Monoclinic Zr2TiS4Se2 from first principles

The starting structure is that of ZrS2 (P-3m1), with 1/3 of the Zr replaced by Ti and 1/3 of the S replaced by Se in one ordered arrangement.

How was it computed?
We optimised the atoms and lattice with plane-wave HSE06+D3 in VASP, keeping the symmetry. For comparison we relaxed it with r2SCAN+D3(BJ) (VASP) and the machine-learned potential PET-OMat-S+D3(BJ).

Computing times, on virtual CPUs of a shared Intel Xeon server
Method | k-points | One run
HSE06+D3 (VASP) | 4×3×4 | not given
r2SCAN+D3(BJ) (VASP) | 7×4×7 | not given
GLLB-SC (GPAW) | 7×4×7 | 9.3 min on 2 CPUs
TASK (GPAW) | 7×4×7 | 12 min on 6 CPUs
sX-LDA (VASP) | 4×3×4 | not given
PET-OMat-S+D3(BJ) | n/a | under 1 s on 1 CPU
One run is the wall time to compute the 9-atom cell from scratch, at fixed geometry with those k-points, plus any analysis of its bands, orbitals and charges, which differs between methods. Semilocal runs correct the energies, forces and stresses of HSE06+D3 (VASP) for a coarse k-mesh, and a single run's time leaves them out.

The formation energy's elemental references include the S8 molecule. HSE06+D3 (VASP): In tests on layered crystals, this functional mostly had a layer's own lattice within 1%, but put the layers 2 to 3% too far apart. The HSE06+D3 k-mesh is coarse, which can put its gap about 0.05 eV off.

What does the calculation predict?
Property | Method and value
Band gap (eV) | HSE06+D3 gives 1.05, r2SCAN+D3(BJ) gives 0.59
Formation energy (eV/atom) | r2SCAN+D3(BJ) gives −1.662, PET-OMat-S+D3(BJ) gives −1.465
Volume per atom (Å³) | HSE06+D3 gives 22.88, r2SCAN+D3(BJ) gives 22.45, PET-OMat-S+D3(BJ) gives 21.50
Bulk modulus (GPa) | PET-OMat-S+D3(BJ) gives 40

In HSE06+D3 the gap is indirect; the valence edge is mainly Se p and S p. LDA in the program GPAW disagrees on the band gap, giving 0.22 eV. Rev-vdW-DF2 in the program Quantum ESPRESSO disagrees on the band gap, giving 0.22 eV.

What is known of its stability?
At 0 K, PET-OMat-S+D3(BJ) finds no imaginary vibration in a supercell of 72 atoms.

Where are the atoms?
The crystal is monoclinic (Cm). Its primitive cell in POSCAR format:
Zr2TiS4Se2
1.0
0 3.6184 0
0.0139 0 6.0594
9.3936 -1.8092 0.023
S Ti Se Zr
4 1 2 2
Direct
0.5497 0.7737 0.0995
0.7772 0.2302 0.5544
0.8954 0.7643 0.7907
0.2228 0.751 0.4457
0.9997 0.9944 0.9994
0.4481 0.2529 0.8961
0.107 0.2541 0.214
0.3345 0.9937 0.669
0.6656 0.9858 0.3311